Relaxed structures: WMoO6

In WMoO6, every Mo atom was replaced by Cr or Te. Each began in the structure of WMoO6, and the atoms and the lattice relaxed within its symmetry.

WCrO6 (P4/nmm), held on the lattice of WMoO6, relaxed in PBE (VASP) (doubtful):
{"group": "P4/nmm", "origin": 2, "cell": {"a": 5.28, "c": 8.154}, "sites": [["Cr", "2c", 0.25, 0.25, 0.2075], ["O", "2c", 0.25, 0.25, 0.0112], ["O", "2c", 0.25, 0.25, 0.5057], ["O", "8j", 0.0067, 0.0067, 0.2437], ["W", "2c", 0.25, 0.25, 0.718]]}
